Relaxed structures: MnPtSb

The amount of Zn in MnPtSb was varied, by putting it in place of one Pt atom in cells of 24 and 12 atoms. In each cell the atoms and the lattice relaxed.

Zn substituting for Pt in MnPtSb (F-43m), 12.5% Zn, spin-polarized, relaxed in PBEsol (VASP):
{"group": "F-43m", "cell": {"a": 12.325}, "sites": [["Mn", "16e", 0.1247, 0.1247, 0.3753], ["Mn", "16e", 0.1271, 0.1271, 0.8729], ["Pt", "4b", 0, 0, 0.5], ["Pt", "24g", 0.0008, 0.25, 0.75], ["Sb", "16e", 0.1245, 0.1245, 0.6245], ["Sb", "16e", 0.1256, 0.1256, 0.1256], ["Zn", "4a", 0, 0, 0]]}

Zn substituting for Pt in MnPtSb (F-43m), 25% Zn, spin-polarized, relaxed in PBEsol (VASP):
{"group": "P-43m", "cell": {"a": 6.181}, "sites": [["Mn", "4e", 0.2541, 0.2541, 0.2541], ["Pt", "3c", 0, 0.5, 0.5], ["Sb", "4e", 0.2495, 0.2495, 0.7505], ["Zn", "1a", 0, 0, 0]]}
